Relaxed structures: Y3C

The outermost plane of Y on both faces of a (11-20) film of Y3C was replaced by Sc, La or Lu. The film has 16 atoms in its cell. They relaxed, at the in-plane lattice that an earlier step gave it.

A (11-20) film of Y3C, about 7 Å thick, relaxed in PBEsol:
16
Lattice="9.2709 0 0 -1.3534 5.9843 0 0 0 18.3134" pbc="T T F"
Y 3.052 1.483 6.459
Y 4.866 4.501 6.459
Y -0.677 2.992 6.718
C 4.635 0 7.065
C 3.959 2.992 7.957
Y 0 0 8.298
Y 5.758 1.441 8.44
Y 2.16 4.544 8.44
Y 2.836 1.552 9.873
Y 5.081 4.433 9.873
Y -0.677 2.992 10.015
C 4.635 0 10.356
C 3.959 2.992 11.249
Y 0 0 11.595
Y 5.543 1.509 11.855
Y 2.375 4.476 11.855

A (11-20) film of Y3C, about 7 Å thick, with Sc for the outermost Y, relaxed in PBEsol:
16
Lattice="9.2709 0 0 -1.3534 5.9843 0 0 0 18.3959" pbc="T T F"
Sc 3.159 1.49 6.695
Sc 4.758 4.494 6.695
Y -0.677 2.992 6.755
C 4.635 0 7.063
C 3.959 2.992 8.009
Y 0 0 8.334
Y 5.796 1.414 8.458
Y 2.122 4.57 8.458
Y 2.798 1.578 9.938
Y 5.119 4.406 9.938
Y -0.677 2.992 10.062
C 4.635 0 10.387
C 3.959 2.992 11.333
Y 0 0 11.641
Sc 5.435 1.502 11.701
Sc 2.483 4.482 11.701

A (11-20) film of Y3C, about 7 Å thick, with La for the outermost Y, relaxed in PBEsol:
16
Lattice="9.2709 0 0 -1.3534 5.9843 0 0 0 18.3959" pbc="T T F"
La 3.029 1.439 6.316
La 4.889 4.545 6.316
Y -0.677 2.992 6.795
C 4.635 0 7.178
C 3.959 2.992 7.948
Y 0 0 8.351
Y 5.749 1.477 8.535
Y 2.168 4.507 8.535
Y 2.845 1.515 9.861
Y 5.072 4.469 9.861
Y -0.677 2.992 10.045
C 4.635 0 10.448
C 3.959 2.992 11.218
Y 0 0 11.601
La 5.566 1.553 12.08
La 2.352 4.432 12.08

A (11-20) film of Y3C, about 7 Å thick, with Lu for the outermost Y, relaxed in PBEsol:
16
Lattice="9.2709 0 0 -1.3534 5.9843 0 0 0 18.3959" pbc="T T F"
Lu 3.067 1.505 6.589
Lu 4.85 4.48 6.589
Y -0.677 2.992 6.751
C 4.635 0 7.063
C 3.959 2.992 8.026
Y 0 0 8.333
Y 5.771 1.418 8.46
Y 2.147 4.566 8.46
Y 2.823 1.574 9.936
Y 5.094 4.41 9.936
Y -0.677 2.992 10.063
C 4.635 0 10.37
C 3.959 2.992 11.333
Y 0 0 11.645
Lu 5.527 1.488 11.807
Lu 2.391 4.497 11.807
